Relaxed structures: La2PdZnO6

In La2PdZnO6, every La atom was replaced by Y or Ce. Each began in the structure of La2PdZnO6, and the atoms and the lattice relaxed within its symmetry.

Ce2PdZnO6 (R-3), spin-polarized, unstable to distortion according to a learned potential, relaxed in r2SCAN:
{"group": "R-3", "cell": {"a": 5.724, "c": 13.317}, "sites": [["Ce", "6c", 0, 0, 0.236], ["O", "18f", 0.0242, 0.6349, 0.7548], ["Pd", "3b", 0, 0, 0.5], ["Zn", "3a", 0, 0, 0]]}
